Relaxed structures: CoCl3

Sheets with different numbers of (0001) layers were taken from layered CoCl3, stacked as in the bulk. Each sheet stands free in vacuum, and its atoms and in-plane lattice relaxed.

A sheet of CoCl3 (R-3), 1 layer, relaxed in r2SCAN+rVV10 (VASP):
8
Lattice="5.7133 0 0 -2.8567 4.9479 0 0 0 15.5207" pbc="T T F"
Cl 3.873 0.111 6.493
Cl 1.016 1.539 6.493
Cl 3.681 3.299 6.493
Co 0 0 7.76
Co 2.857 1.649 7.76
Cl 1.841 0.111 9.027
Cl 4.697 1.539 9.027
Cl 2.032 3.299 9.027

A sheet of CoCl3 (R-3), 1 layer, relaxed in rev-vdW-DF2 (VASP):
8
Lattice="5.72 0 0 -2.86 4.9536 0 0 0 15.5207" pbc="T T F"
Cl 3.876 0.109 6.496
Cl 1.016 1.542 6.496
Cl 3.687 3.302 6.496
Co 0 0 7.76
Co 2.86 1.651 7.76
Cl 1.844 0.109 9.025
Cl 4.704 1.542 9.025
Cl 2.033 3.302 9.025

A sheet of CoCl3 (R-3), 2 layers, relaxed in r2SCAN+rVV10 (VASP):
16
Lattice="5.7117 0 0 -2.8559 4.9465 0 0 0 21.088" pbc="T T F"
Cl 3.871 0.111 6.444
Cl 1.017 1.539 6.444
Cl 3.68 3.296 6.444
Co 0 0 7.71
Co 2.856 1.649 7.713
Cl 1.84 0.105 8.977
Cl 4.701 1.541 8.977
Cl 2.026 3.3 8.977
Cl 1.011 1.756 12.111
Cl -1.84 3.193 12.111
Cl 0.829 4.944 12.111
Co 2.856 1.649 13.375
Co 0 3.298 13.378
Cl 2.032 0.001 14.644
Cl 4.695 1.759 14.644
Cl 1.841 3.186 14.644

A sheet of CoCl3 (R-3), 2 layers, relaxed in rev-vdW-DF2 (VASP):
16
Lattice="5.72 0 0 -2.86 4.9536 0 0 0 21.088" pbc="T T F"
Cl 3.875 0.111 6.466
Cl 1.018 1.542 6.466
Cl 3.687 3.301 6.466
Co 0 0 7.729
Co 2.86 1.651 7.733
Cl 1.845 0.101 8.993
Cl 4.71 1.547 8.993
Cl 2.026 3.305 8.993
Cl 1.01 1.756 12.095
Cl -1.845 3.201 12.095
Cl 0.834 4.951 12.095
Co 2.86 1.651 13.355
Co 0 3.302 13.359
Cl 2.033 0.002 14.622
Cl 4.702 1.76 14.622
Cl 1.845 3.192 14.622

A sheet of CoCl3 (R-3), 3 layers, relaxed in r2SCAN+rVV10 (VASP):
24
Lattice="5.7111 0 0 -2.8556 4.946 0 0 0 26.6554" pbc="T T F"
Cl 3.87 0.111 6.414
Cl 1.017 1.539 6.414
Cl 3.68 3.296 6.414
Co 0 0 7.68
Co 2.856 1.649 7.683
Cl 1.84 0.104 8.946
Cl 4.701 1.541 8.946
Cl 2.026 3.3 8.946
Cl 1.01 1.757 12.063
Cl -1.839 3.193 12.063
Cl 0.829 4.942 12.063
Co 2.856 1.649 13.324
Co 0 3.297 13.331
Cl 2.026 0.004 14.593
Cl 4.694 1.753 14.593
Cl 1.846 3.189 14.593
Cl 0.83 1.646 17.709
Cl -1.845 3.404 17.709
Cl 1.015 4.842 17.709
Co 0 0 18.976
Co 0 3.297 18.973
Cl -0.824 1.65 20.242
Cl 1.839 3.407 20.242
Cl -1.015 4.835 20.242

A sheet of CoCl3 (R-3), 3 layers, relaxed in rev-vdW-DF2 (VASP):
24
Lattice="5.7203 0 0 -2.8601 4.9539 0 0 0 26.6554" pbc="T T F"
Cl 3.876 0.111 6.444
Cl 1.018 1.542 6.444
Cl 3.687 3.301 6.444
Co 0 0 7.707
Co 2.86 1.651 7.711
Cl 1.845 0.102 8.971
Cl 4.71 1.547 8.971
Cl 2.026 3.306 8.971
Cl 1.009 1.757 12.065
Cl -1.843 3.201 12.065
Cl 0.834 4.949 12.065
Co 2.86 1.651 13.323
Co 0 3.303 13.332
Cl 2.026 0.005 14.59
Cl 4.703 1.752 14.59
Cl 1.851 3.197 14.59
Cl 0.834 1.648 17.685
Cl -1.85 3.407 17.685
Cl 1.016 4.852 17.685
Co 0 0 18.948
Co 0 3.303 18.944
Cl -0.827 1.653 20.212
Cl 1.842 3.412 20.212
Cl -1.015 4.843 20.212
